Relaxed structures: MgIrP

One point defect at a time was put into MgIrP: P-on-Mg antisite; P vacancy; H interstitial. The perfect cell has 24 atoms. Its lattice was held, and the atoms relaxed.

A neutral P-on-Mg antisite in MgIrP (Pnma), 24-atom cell, relaxed in r2SCAN:
24
Lattice="-6.3863 3.8872 0 6.3863 3.8872 0 0 -3.8872 -7.1566" pbc="T T T"
Ir -2.177 0.972 -6.814
Ir 4.222 0.972 -6.57
P -4.46 0.972 -6.229
P 1.828 0.972 -6.227
Mg -0.101 -1.051 -5.875
Mg -0.101 2.994 -5.875
Mg 3.08 2.809 -4.789
Mg -3.306 3.021 -4.789
P -1.299 0.972 -4.715
P 5.238 0.972 -4.353
Ir -4.968 0.972 -3.998
Ir 0.963 0.972 -4.024
Ir -1.171 -0.87 -3.02
P -2.771 0.972 -3.049
Ir -1.171 2.814 -3.02
P -5.16 2.944 -2.604
P 1.227 2.887 -2.604
Mg 3.28 0.972 -2.334
Mg 0.083 4.859 -1.277
Mg 0.053 0.972 -1.178
P -1.962 2.855 -0.877
P 4.424 2.975 -0.877
Ir -4.261 2.93 -0.39
Ir 2.125 2.9 -0.39

A neutral P-on-Mg antisite in MgIrP (Pnma), 24-atom cell, relaxed in PBEsol:
24
Lattice="-6.3632 3.8955 0 6.3632 3.8955 0 0 -3.8955 -7.1251" pbc="T T T"
Ir -2.183 0.974 -6.765
Ir 4.204 0.974 -6.544
P -4.47 0.974 -6.206
P 1.821 0.974 -6.205
Mg -0.109 -1.027 -5.864
Mg -0.109 2.975 -5.864
Mg 3.064 2.847 -4.773
Mg -3.3 2.996 -4.773
P -1.315 0.974 -4.654
P 5.191 0.974 -4.359
Ir -5.054 0.974 -3.979
Ir 0.961 0.974 -4.002
Ir -1.134 -0.883 -3.039
Ir -1.134 2.831 -3.039
P -2.784 0.974 -2.919
P 1.261 2.888 -2.599
P -5.102 2.955 -2.599
Mg 3.277 0.974 -2.328
Mg 0.088 4.869 -1.267
Mg 0.061 0.974 -1.179
P -1.932 2.866 -0.876
P 4.431 2.977 -0.876
Ir -4.229 2.937 -0.396
Ir 2.134 2.906 -0.396

A neutral P vacancy in MgIrP (Pnma), 24-atom cell, relaxed in r2SCAN:
23
Lattice="-6.3863 3.8872 0 6.3863 3.8872 0 0 -3.8872 -7.1566" pbc="T T T"
Ir -2.284 0.972 -7.017
Ir 4.186 0.972 -6.799
P -4.558 0.972 -6.253
P 1.854 0.972 -6.126
Mg -0.318 -0.637 -5.769
Mg -0.318 2.581 -5.769
Mg -3.266 2.885 -4.796
Mg 3.12 2.946 -4.796
P 5.13 0.972 -4.639
Ir 1.11 4.859 -4.017
Ir 1.122 0.972 -3.888
Ir 5.391 2.703 -3.076
Ir -0.995 3.128 -3.076
Mg -2.707 0.972 -2.682
P -5.065 2.904 -2.616
P 1.321 2.927 -2.616
Mg 3.314 0.972 -2.439
Mg 0.111 0.972 -1.196
Mg 0.172 4.859 -1.176
P -1.927 2.873 -0.973
P 4.46 2.958 -0.973
Ir -4.258 2.889 -0.342
Ir 2.128 2.942 -0.342

A neutral P vacancy in MgIrP (Pnma), 24-atom cell, relaxed in PBEsol:
23
Lattice="-6.3632 3.8955 0 6.3632 3.8955 0 0 -3.8955 -7.1251" pbc="T T T"
Ir -2.288 0.974 -6.975
Ir 4.16 0.974 -6.765
P -4.565 0.974 -6.235
P 1.849 0.974 -6.095
Mg -0.306 -0.646 -5.748
Mg -0.306 2.594 -5.748
Mg -3.237 2.871 -4.78
Mg 3.126 2.972 -4.78
P 5.103 0.974 -4.606
Ir 1.085 4.869 -3.999
Ir 1.105 0.974 -3.866
Ir 5.382 2.724 -3.065
Ir -0.981 3.119 -3.065
Mg -2.726 0.974 -2.647
P -5.033 2.908 -2.612
P 1.33 2.935 -2.612
Mg 3.307 0.974 -2.431
Mg 0.101 0.974 -1.202
Mg 0.164 4.869 -1.175
P -1.913 2.883 -0.961
P 4.451 2.96 -0.961
Ir -4.238 2.89 -0.343
Ir 2.125 2.953 -0.343

A neutral H interstitial in MgIrP (Pnma), 24-atom cell, relaxed in r2SCAN:
25
Lattice="-6.3863 3.8872 0 6.3863 3.8872 0 0 -3.8872 -7.1566" pbc="T T T"
Ir -2.199 0.954 -6.675
Ir 4.188 0.989 -6.675
P -4.549 0.99 -6.236
P 1.837 0.954 -6.236
Mg -0.139 -0.972 -5.9
Mg -0.09 2.915 -5.918
Mg 3.019 2.915 -4.878
Mg -3.326 2.915 -4.783
P 5.067 0.926 -4.52
P -1.32 1.017 -4.52
Ir 0.997 0.958 -4.066
Ir 0.997 4.873 -4.066
Ir -1.02 2.915 -3.078
H 3.647 2.915 -3.081
Ir -1.096 -0.972 -3.049
P -5.063 2.915 -2.654
P 1.363 2.915 -2.658
Mg 3.295 0.935 -2.323
Mg -3.092 1.009 -2.323
Mg 0.107 0.979 -1.233
Mg 0.107 4.852 -1.233
P -1.854 2.915 -0.903
P 4.545 2.915 -0.813
Ir -4.231 2.915 -0.448
Ir 2.171 2.915 -0.432

A neutral H interstitial in MgIrP (Pnma), 24-atom cell, relaxed in PBEsol:
25
Lattice="-6.3632 3.8955 0 6.3632 3.8955 0 0 -3.8955 -7.1251" pbc="T T T"
Ir -2.199 0.953 -6.652
Ir 4.164 0.995 -6.652
P -4.543 0.992 -6.216
P 1.82 0.956 -6.216
Mg -0.138 -0.974 -5.873
Mg -0.091 2.922 -5.889
Mg 3.018 2.922 -4.861
Mg -3.311 2.922 -4.769
P 5.033 0.93 -4.49
P -1.33 1.017 -4.49
Ir 0.983 0.957 -4.035
Ir 0.983 4.886 -4.035
Ir -1.068 -0.974 -3.057
Ir -1.003 2.922 -3.07
H 3.626 2.922 -3.034
P 1.375 2.922 -2.659
P -5.043 2.922 -2.646
Mg 3.282 0.931 -2.313
Mg -3.081 1.016 -2.313
Mg 0.106 0.986 -1.229
Mg 0.106 4.857 -1.229
P -1.842 2.922 -0.895
P 4.536 2.922 -0.811
Ir -4.209 2.922 -0.45
Ir 2.176 2.922 -0.429
